Crystal record: MoCrP4 (Cm)

MoCrP4 was derived from MoCrAs4 (Cm) by replacing As by P.

We optimised the atoms and lattice with plane-wave r2SCAN in our DFT code, keeping the symmetry. For comparison we relaxed it with the hybrid HSE06 (our DFT code), PBEsol (our DFT code) and the machine-learned potential PET-OMat-S.

Computing times, on virtual CPUs of a shared AMD EPYC server
Method | k-points | One run
r2SCAN (our DFT code) | 12×12×6 | 79 s on 1 CPU
r2SCAN (VASP) | 12×12×6 | not given
PBEsol (our DFT code) | 12×12×6 | 55 s on 1 CPU
rMS-RPBEl (VASP) | 12×12×6 | not given
r2SCAN+rVV10 (our DFT code) | 12×12×6 | 54 s on 1 CPU
HSE06 (our DFT code) | 10×10×5 | 72 s on 4 CPUs
HSEsol (our DFT code) | 10×10×5 | 74 s on 4 CPUs
PET-OMat-S | n/a | under 1 s on 1 CPU
PBEsol+DMFT (w2dynamics) | 12×12×12 | not given
One run is the wall time to compute the 6-atom cell from scratch, at fixed geometry with those k-points, plus any analysis of its bands, orbitals and charges, which differs between methods. DMFT's k-points and times are for primitive cells, which can have fewer atoms, and one run covers its bands and all the iterations of its loop.

The properties listed below are for a state with no moment on Cr. The formation energy's elemental references include orthorhombic P. HSE06 tends to make a metal's bands too wide and its moments too large, so a GGA is often nearer to measurement. The density of states is a broadened average over interpolated bands, and can be 20% or more from the value at the Fermi level itself.

The crystal is monoclinic (Cm). Its primitive cell in fractional coordinates:
a, b, c = 4.439, 4.439, 7.289 Å; α, β, γ = 117.42°, 117.42°, 40.83°
Cr 0.3112 0.3112 0.4065
P 0.289 0.289 0.7136
P 0.5551 0.5551 0.3029
P 0.7592 0.7592 0.1123
P 0.0054 0.0054 0.6605
Mo 0.9953 0.9953 0.9949

Formation energy (eV/atom): r2SCAN gives −0.421, HSE06 gives −0.354, PBEsol gives −0.580, PET-OMat-S gives −0.452
Volume per atom (Å³): r2SCAN gives 13.63, HSE06 gives 13.25, PBEsol gives 13.31, PET-OMat-S gives 13.72
Bulk modulus (GPa): PET-OMat-S gives 158
Density of states within 0.4 eV of E_F (states/eV per atom): r2SCAN gives 0.28, HSE06 gives 0.13, PBEsol gives 0.31

It has no band gap in r2SCAN, and the states at the Fermi level are mainly Cr d and Mo d. It has none in HSE06 or HSEsol either. Dynamical mean-field theory (PBEsol+DMFT in w2dynamics; U = 4.5 eV and J = 0.7 eV on Cr d; U = 3.2 eV and J = 0.53 eV on Mo d; a static U of 2 eV on P p) describes the paramagnet at 600 K. Such results depend on U and J, and some true Mott insulators stay metals. The paramagnet is a Fermi liquid. It has a mass enhancement of 1.1 and no large unscreened d moment.

At 0 K, PET-OMat-S finds no imaginary vibration in a supercell of 24 atoms.